Relaxed structures: Ba2Au

Shear strain was applied to Ba2Au between [11-20] and [0001]. The strain is the decrease of the right angle between them, in hundredths of a radian. Only the atoms relaxed in the strained cells.

Ba2Au (P-3m1), relaxed in optB86b-vdW (VASP):
{"group": "P-3m1", "cell": {"a": 4.696, "c": 7.442}, "sites": [["Au", "1a", 0, 0, 0], ["Ba", "2d", "1/3", "2/3", 0.2363]]}

Ba2Au (P-3m1), relaxed in vdW-DF2 (VASP):
{"group": "P-3m1", "cell": {"a": 4.896, "c": 7.654}, "sites": [["Au", "1a", 0, 0, 0], ["Ba", "2d", "1/3", "2/3", 0.2382]]}

Ba2Au (P-3m1), relaxed in r2SCAN+SOC (our DFT code):
{"group": "P-3m1", "cell": {"a": 4.755, "c": 7.726}, "sites": [["Au", "1a", 0, 0, 0], ["Ba", "2d", "1/3", "2/3", 0.2271]]}

Ba2Au (P-3m1), +1.5% shear strain between [11-20] and [0001], relaxed in r2SCAN (our DFT code):
{"group": "P-1", "cell": {"a": 4.767, "b": 4.767, "c": 7.698, "alpha": 90.43, "beta": 90.43, "gamma": 120.0}, "sites": [["Au", "1a", 0, 0, 0], ["Ba", "2i", 0.3379, 0.6712, 0.2293]]}

Ba2Au (P-3m1), +1.5% shear strain between [11-20] and [0001], relaxed in PBEsol (our DFT code):
{"group": "P-1", "cell": {"a": 4.681, "b": 4.681, "c": 7.442, "alpha": 90.43, "beta": 90.43, "gamma": 120.0}, "sites": [["Au", "1a", 0, 0, 0], ["Ba", "2i", 0.3379, 0.6712, 0.2311]]}

Ba2Au (P-3m1), +1.5% shear strain between [11-20] and [0001], relaxed in vdW-DF2 (VASP):
{"group": "P-1", "cell": {"a": 4.896, "b": 4.896, "c": 7.654, "alpha": 90.43, "beta": 90.43, "gamma": 120.0}, "sites": [["Au", "1a", 0, 0, 0], ["Ba", "2i", 0.3377, 0.6709, 0.2381]]}

Ba2Au (P-3m1), +1.5% shear strain between [11-20] and [0001], relaxed in r2SCAN+SOC (our DFT code):
{"group": "P-1", "cell": {"a": 4.756, "b": 4.756, "c": 7.72, "alpha": 90.43, "beta": 90.43, "gamma": 120.0}, "sites": [["Au", "1a", 0, 0, 0], ["Ba", "2i", 0.338, 0.6712, 0.2272]]}

Ba2Au (P-3m1), +1.5% shear strain between [11-20] and [0001], relaxed in HSE06 (our DFT code):
{"group": "P-1", "cell": {"a": 4.794, "b": 4.794, "c": 7.782, "alpha": 90.43, "beta": 90.43, "gamma": 120.0}, "sites": [["Au", "1a", 0, 0, 0], ["Ba", "2i", 0.3379, 0.6712, 0.2278]]}

Ba2Au (P-3m1), +3% shear strain between [11-20] and [0001], relaxed in r2SCAN (our DFT code):
{"group": "P-1", "cell": {"a": 4.767, "b": 4.767, "c": 7.698, "alpha": 90.86, "beta": 90.86, "gamma": 119.99}, "sites": [["Au", "1a", 0, 0, 0], ["Ba", "2i", 0.3425, 0.6756, 0.2293]]}

Ba2Au (P-3m1), +3% shear strain between [11-20] and [0001], relaxed in PBEsol (our DFT code):
{"group": "P-1", "cell": {"a": 4.681, "b": 4.681, "c": 7.443, "alpha": 90.86, "beta": 90.86, "gamma": 119.99}, "sites": [["Au", "1a", 0, 0, 0], ["Ba", "2i", 0.3425, 0.6756, 0.2311]]}

Ba2Au (P-3m1), +3% shear strain between [11-20] and [0001], relaxed in vdW-DF2 (VASP):
{"group": "P-1", "cell": {"a": 4.896, "b": 4.896, "c": 7.654, "alpha": 90.86, "beta": 90.86, "gamma": 119.99}, "sites": [["Au", "1a", 0, 0, 0], ["Ba", "2i", 0.3424, 0.6752, 0.2381]]}

Ba2Au (P-3m1), +3% shear strain between [11-20] and [0001], relaxed in r2SCAN+SOC (our DFT code):
{"group": "P-1", "cell": {"a": 4.757, "b": 4.757, "c": 7.721, "alpha": 90.86, "beta": 90.86, "gamma": 119.99}, "sites": [["Au", "1a", 0, 0, 0], ["Ba", "2i", 0.3426, 0.6757, 0.2272]]}

Ba2Au (P-3m1), +3% shear strain between [11-20] and [0001], relaxed in HSE06 (our DFT code):
{"group": "P-1", "cell": {"a": 4.795, "b": 4.795, "c": 7.782, "alpha": 90.86, "beta": 90.86, "gamma": 119.99}, "sites": [["Au", "1a", 0, 0, 0], ["Ba", "2i", 0.3426, 0.6756, 0.2278]]}

Ba2Au (P-3m1), +4.5% shear strain between [11-20] and [0001], relaxed in r2SCAN (our DFT code):
{"group": "P-1", "cell": {"a": 4.767, "b": 4.767, "c": 7.699, "alpha": 91.29, "beta": 91.29, "gamma": 119.99}, "sites": [["Au", "1a", 0, 0, 0], ["Ba", "2i", 0.3472, 0.68, 0.2293]]}

Ba2Au (P-3m1), +4.5% shear strain between [11-20] and [0001], relaxed in PBEsol (our DFT code):
{"group": "P-1", "cell": {"a": 4.681, "b": 4.681, "c": 7.444, "alpha": 91.29, "beta": 91.29, "gamma": 119.99}, "sites": [["Au", "1a", 0, 0, 0], ["Ba", "2i", 0.3473, 0.68, 0.231]]}

Ba2Au (P-3m1), +4.5% shear strain between [11-20] and [0001], relaxed in optB86b-vdW (VASP):
{"group": "P-1", "cell": {"a": 4.696, "b": 4.696, "c": 7.444, "alpha": 91.29, "beta": 91.29, "gamma": 119.99}, "sites": [["Au", "1a", 0, 0, 0], ["Ba", "2i", 0.3471, 0.6798, 0.2361]]}

Ba2Au (P-3m1), +4.5% shear strain between [11-20] and [0001], relaxed in vdW-DF2 (VASP):
{"group": "P-1", "cell": {"a": 4.897, "b": 4.897, "c": 7.656, "alpha": 91.29, "beta": 91.29, "gamma": 119.99}, "sites": [["Au", "1a", 0, 0, 0], ["Ba", "2i", 0.347, 0.6796, 0.238]]}

Ba2Au (P-3m1), +4.5% shear strain between [11-20] and [0001], relaxed in r2SCAN+SOC (our DFT code):
{"group": "P-1", "cell": {"a": 4.757, "b": 4.757, "c": 7.722, "alpha": 91.29, "beta": 91.29, "gamma": 119.99}, "sites": [["Au", "1a", 0, 0, 0], ["Ba", "2i", 0.3474, 0.6802, 0.2272]]}

Ba2Au (P-3m1), +4.5% shear strain between [11-20] and [0001], relaxed in HSE06 (our DFT code):
{"group": "P-1", "cell": {"a": 4.795, "b": 4.795, "c": 7.784, "alpha": 91.29, "beta": 91.29, "gamma": 119.99}, "sites": [["Au", "1a", 0, 0, 0], ["Ba", "2i", 0.3473, 0.6801, 0.2277]]}
